Relaxed structures: Sc2InAl2N5

In Sc2InAl2N5, every In atom was replaced by Ga or Y. Each began in the structure of Sc2InAl2N5, and the atoms and the lattice relaxed within its symmetry.

Sc2GaAl2N5 (C2/m), held on the lattice of Sc2InAl2N5, relaxed in PBE (Quantum ESPRESSO):
{"group": "C2/m", "cell": {"a": 10.387, "b": 3.095, "c": 7.567, "beta": 119.21}, "sites": [["Al", "4i", 0.2087, 0.5, 0.8113], ["Ga", "2b", 0, 0.5, 0], ["N", "2d", 0, 0.5, 0.5], ["N", "4i", 0.1123, 0, 0.9063], ["N", "4i", 0.2011, 0.5, 0.2847], ["Sc", "4i", 0.0938, 0, 0.3904]]}
